Relaxed structures: In2Al2PSb3

One point defect at a time was put into In2Al2PSb3: Al-on-P antisite; In vacancy (next to 1 P and 3 Sb); Sb vacancy (site 1 of 3). The perfect cell has 32 atoms. Its lattice was held, and the atoms relaxed.

In2Al2PSb3 (Pm), relaxed in r2SCAN+D3(BJ):
{"group": "Pm", "cell": {"a": 7.528, "b": 4.343, "c": 7.582, "beta": 109.28}, "sites": [["Al", "1a", 0.0149, 0, 0.9868], ["Al", "1b", 0.4756, 0.5, 0.9895], ["In", "1a", 0.5013, 0, 0.5059], ["In", "1b", 0.0086, 0.5, 0.5228], ["P", "1b", 0.1295, 0.5, 0.8882], ["Sb", "1a", 0.1183, 0, 0.3579], ["Sb", "1a", 0.631, 0, 0.8908], ["Sb", "1b", 0.6208, 0.5, 0.3581]]}

A neutral Al-on-P antisite in In2Al2PSb3 (Pm), 32-atom cell, relaxed in r2SCAN:
32
Lattice="5.0436 0 7.195 -7.5616 8.7356 -0.0027 -7.5616 -8.7356 -0.0027" pbc="T T T"
Sb -7.578 -4.396 2.519
Sb -0.016 0.028 2.522
Sb -3.685 2.184 2.523
Sb -11.325 -2.22 2.559
Sb -3.763 -2.148 2.562
Sb -7.608 -0.057 2.594
Sb -11.338 2.184 2.564
Sb -7.608 4.424 2.594
In -5.054 -4.346 3.62
In -5.06 0.047 3.636
In 2.507 -0.021 3.622
In -5.06 4.321 3.636
In -8.802 2.184 3.747
In -8.815 -2.242 3.811
In -1.253 -2.126 3.814
In -1.176 2.184 3.897
P -1.244 -6.552 6.37
Sb -4.96 -4.333 6.385
P -1.277 -2.213 6.411
Sb -5.092 -0.038 6.408
Sb 2.601 -0.035 6.387
Sb -5.092 4.406 6.408
P -1.277 6.581 6.411
Al -1.331 2.184 6.567
Al -2.316 -4.371 7.049
Al -9.877 0.003 7.046
Al 1.249 2.184 7.023
Al -6.492 -2.213 7.098
Al 1.07 -2.154 7.1
Al -2.441 -0.123 7.108
Al -6.458 2.184 7.101
Al -2.441 4.491 7.108

A neutral Al-on-P antisite in In2Al2PSb3 (Pm), 32-atom cell, relaxed in PBEsol:
32
Lattice="5.028 0 7.1583 -7.5358 8.6923 -0.0044 -7.5358 -8.6923 -0.0044" pbc="T T T"
Sb -7.562 -4.388 2.505
Sb -11.282 -2.212 2.542
Sb -3.746 -2.134 2.546
Sb -0.027 0.042 2.509
Sb -3.638 2.173 2.499
Sb -7.581 -0.059 2.576
Sb -11.304 2.173 2.55
Sb -7.581 4.406 2.576
In -5.044 -4.319 3.599
In 2.492 -0.027 3.604
In -5.037 0.062 3.608
In -5.037 4.285 3.608
In -8.773 2.173 3.721
In -8.782 -2.234 3.791
In -1.246 -2.112 3.796
In -1.161 2.173 3.928
P -1.239 -6.519 6.329
Sb -4.934 -4.309 6.355
P -1.276 -2.202 6.377
Sb -5.075 -0.04 6.37
Sb 2.602 -0.037 6.359
Sb -5.075 4.386 6.37
P -1.276 6.548 6.377
Al -1.334 2.173 6.588
Al -2.298 -4.354 7.004
Al -9.834 0.008 7
Al 1.244 2.173 6.965
Al -6.473 -2.207 7.052
Al 1.063 -2.139 7.057
Al -2.44 -0.134 7.062
Al -6.436 2.173 7.057
Al -2.44 4.48 7.062

A neutral Al-on-P antisite in In2Al2PSb3 (Pm), 32-atom cell, relaxed in r2SCAN+D3(BJ):
32
Lattice="5.0216 0 7.1587 -7.5278 8.6853 -0.0033 -7.5278 -8.6853 -0.0033" pbc="T T T"
Sb -7.55 -4.375 2.503
Sb -11.271 -2.208 2.543
Sb -3.743 -2.135 2.546
Sb -0.022 0.033 2.507
Sb -11.287 2.171 2.548
Sb -3.656 2.171 2.507
Sb -7.574 -0.057 2.577
Sb -7.574 4.4 2.577
In -5.036 -4.32 3.599
In 2.492 -0.023 3.602
In -5.036 0.051 3.615
In -5.036 4.292 3.615
In -8.763 2.171 3.729
In -8.775 -2.231 3.794
In -1.247 -2.112 3.798
In -1.165 2.171 3.9
P -1.238 -6.514 6.338
Sb -4.935 -4.308 6.352
P -1.272 -2.202 6.381
Sb -5.068 -0.039 6.375
Sb 2.593 -0.035 6.355
Sb -5.068 4.381 6.375
P -1.272 6.544 6.381
Al -1.328 2.171 6.556
Al -2.305 -4.349 7.01
Al -9.832 0.006 7.007
Al 1.242 2.171 6.982
Al -6.463 -2.203 7.058
Al 1.065 -2.14 7.061
Al -2.432 -0.126 7.068
Al -6.428 2.171 7.062
Al -2.432 4.468 7.068

A neutral In vacancy (next to 1 P and 3 Sb) in In2Al2PSb3 (Pm), 32-atom cell, relaxed in r2SCAN:
31
Lattice="5.0436 0 7.195 -7.5616 8.7356 -0.0027 -7.5616 -8.7356 -0.0027" pbc="T T T"
Sb -11.374 2.184 2.545
Sb -7.976 -4.641 2.557
Sb -3.831 -2.297 2.563
Sb -11.393 -2.071 2.56
Sb -0.415 0.274 2.56
Sb -3.042 2.184 2.563
Sb -7.394 0.006 2.675
Sb -7.394 4.362 2.675
In -5.35 -4.464 3.551
In -4.757 0.112 3.623
In 2.212 0.096 3.553
In -4.757 4.256 3.623
In -8.81 -2.192 3.751
In -1.248 -2.176 3.754
In -8.814 2.184 3.757
Sb -5.097 -4.354 6.315
Sb 2.464 -0.014 6.318
P -1.295 -6.552 6.382
P -1.281 -2.176 6.401
Sb -4.973 0.021 6.411
Sb -4.973 4.347 6.411
P -1.281 6.544 6.401
P -1.195 2.184 6.572
Al -2.44 -4.347 7.091
Al -6.477 -2.158 7.076
Al 1.085 -2.209 7.079
Al -10.002 -0.021 7.088
Al -6.473 2.184 7.071
Al -2.296 0.08 7.178
Al 1.113 2.184 7.152
Al -2.296 4.288 7.178

A neutral In vacancy (next to 1 P and 3 Sb) in In2Al2PSb3 (Pm), 32-atom cell, relaxed in PBEsol:
31
Lattice="5.028 0 7.1583 -7.5358 8.6923 -0.0044 -7.5358 -8.6923 -0.0044" pbc="T T T"
Sb -11.32 -2.098 2.549
Sb -11.348 2.173 2.525
Sb -7.917 -4.755 2.562
Sb -3.784 -2.248 2.553
Sb -0.381 0.409 2.566
Sb -3.094 2.173 2.567
Sb -7.397 -0.027 2.652
Sb -7.397 4.373 2.652
In -5.299 -4.4 3.543
In 2.237 0.053 3.547
In -4.782 0.125 3.609
In -4.782 4.221 3.609
In -8.739 -2.265 3.732
In -1.203 -2.082 3.736
In -8.788 2.173 3.718
P -1.292 -6.519 6.328
Sb -5.069 -4.349 6.305
Sb 2.467 0.003 6.309
P -1.281 -2.155 6.368
Sb -4.962 0.014 6.386
P -1.215 2.173 6.417
Sb -4.962 4.332 6.386
P -1.281 6.501 6.368
Al -6.456 -2.161 7.034
Al 1.08 -2.185 7.038
Al -6.461 2.173 7.019
Al -2.41 -4.339 7.067
Al -9.946 -0.007 7.062
Al -2.283 0.089 7.124
Al 1.061 2.173 7.139
Al -2.283 4.258 7.124

A neutral In vacancy (next to 1 P and 3 Sb) in In2Al2PSb3 (Pm), 32-atom cell, relaxed in r2SCAN+D3(BJ):
31
Lattice="5.0216 0 7.1587 -7.5278 8.6853 -0.0033 -7.5278 -8.6853 -0.0033" pbc="T T T"
Sb -7.947 -4.629 2.547
Sb -11.338 -2.056 2.548
Sb -11.325 2.171 2.528
Sb -3.81 -2.286 2.551
Sb -0.419 0.286 2.551
Sb -3.013 2.171 2.557
Sb -7.362 0.004 2.656
Sb -7.362 4.339 2.656
In -5.333 -4.437 3.537
In 2.195 0.094 3.541
In -4.736 0.118 3.607
In -4.736 4.225 3.607
In -8.767 -2.182 3.738
In -1.239 -2.161 3.741
In -8.778 2.171 3.737
Sb -5.071 -4.332 6.288
Sb 2.456 -0.011 6.291
P -1.294 -6.514 6.351
P -1.277 -2.163 6.374
Sb -4.947 0.021 6.382
Sb -4.947 4.321 6.382
P -1.277 6.505 6.374
P -1.186 2.171 6.488
Al 1.081 -2.197 7.042
Al -6.447 -2.145 7.039
Al -6.448 2.171 7.028
Al -2.429 -4.323 7.055
Al -9.956 -0.02 7.052
Al -2.279 0.087 7.133
Al 1.101 2.171 7.126
Al -2.279 4.256 7.133

A neutral Sb vacancy (site 1 of 3) in In2Al2PSb3 (Pm), 32-atom cell, spin-polarized, relaxed in r2SCAN:
31
Lattice="5.0436 0 7.195 -7.5616 8.7356 -0.0027 -7.5616 -8.7356 -0.0027" pbc="T T T"
Al -3.872 -2.191 0.027
Al -3.872 2.191 0.027
Sb -4.088 -6.728 2.619
Sb -7.543 -4.362 2.617
Sb -7.543 0 2.628
Sb -7.543 4.362 2.617
Sb -4.088 6.728 2.619
Sb -3.461 -2.11 2.662
Sb -3.461 2.11 2.662
In -4.943 -4.262 3.611
In -4.97 0 3.641
In 1.57 0 3.563
In -4.943 4.262 3.611
In -9.004 -2.168 3.654
In -9.004 2.168 3.654
In -0.828 -1.909 3.828
In -0.828 1.909 3.828
P -1.284 -6.55 6.33
Sb 2.478 0 6.309
P -1.284 6.55 6.33
Sb -5.048 -4.33 6.411
Sb -5.003 0 6.422
Sb -5.048 4.33 6.411
P -1.179 -2.162 6.482
Al -9.947 0 6.51
P -1.179 2.162 6.482
Al -2.388 -4.321 7.125
Al -6.483 -2.144 7.137
Al -6.483 2.144 7.137
Al -2.388 4.321 7.125
Al -2.32 0 7.158

A neutral Sb vacancy (site 1 of 3) in In2Al2PSb3 (Pm), 32-atom cell, spin-polarized, relaxed in PBEsol:
31
Lattice="5.028 0 7.1583 -7.5358 8.6923 -0.0044 -7.5358 -8.6923 -0.0044" pbc="T T T"
Al -3.864 -2.178 0.022
Al -3.864 2.178 0.022
Sb -4.082 -6.708 2.61
Sb -7.516 -4.351 2.608
Sb -3.434 -2.1 2.648
Sb -7.517 0 2.62
Sb -3.434 2.1 2.648
Sb -7.516 4.351 2.608
Sb -4.082 6.708 2.61
In 1.549 0 3.536
In -4.921 -4.239 3.592
In -8.98 -2.162 3.637
In -4.948 0 3.621
In -8.98 2.162 3.637
In -4.921 4.239 3.592
In -0.817 -1.878 3.814
In -0.817 1.878 3.814
P -1.278 -6.507 6.292
Sb 2.467 0 6.262
P -1.278 6.507 6.292
Sb -5.026 -4.311 6.381
P -1.18 -2.15 6.447
Sb -4.981 0 6.391
P -1.18 2.15 6.447
Sb -5.026 4.311 6.381
Al -9.91 0 6.462
Al -2.374 -4.304 7.083
Al -6.461 -2.136 7.095
Al -2.31 0 7.118
Al -6.461 2.136 7.095
Al -2.374 4.304 7.083

A neutral Sb vacancy (site 1 of 3) in In2Al2PSb3 (Pm), 32-atom cell, spin-polarized, relaxed in r2SCAN+D3(BJ):
31
Lattice="5.0216 0 7.1587 -7.5278 8.6853 -0.0033 -7.5278 -8.6853 -0.0033" pbc="T T T"
Al -3.857 -2.177 0.022
Al -3.857 2.177 0.022
Sb -4.073 -6.693 2.607
Sb -7.51 -4.333 2.604
Sb -3.436 -2.096 2.645
Sb -7.51 0 2.613
Sb -3.436 2.096 2.645
Sb -7.51 4.333 2.604
Sb -4.073 6.693 2.607
In 1.552 0 3.537
In -4.919 -4.232 3.594
In -8.97 -2.154 3.642
In -4.948 0 3.623
In -8.97 2.154 3.642
In -4.919 4.232 3.594
In -0.816 -1.892 3.801
In -0.816 1.892 3.801
P -1.28 -6.509 6.307
Sb 2.468 0 6.272
P -1.28 6.509 6.307
Sb -5.022 -4.305 6.382
P -1.177 -2.15 6.443
Sb -4.978 0 6.392
P -1.177 2.15 6.443
Sb -5.022 4.305 6.382
Al -9.904 0 6.49
Al -2.374 -4.295 7.085
Al -6.454 -2.133 7.1
Al -2.309 0 7.117
Al -6.454 2.133 7.1
Al -2.374 4.295 7.085
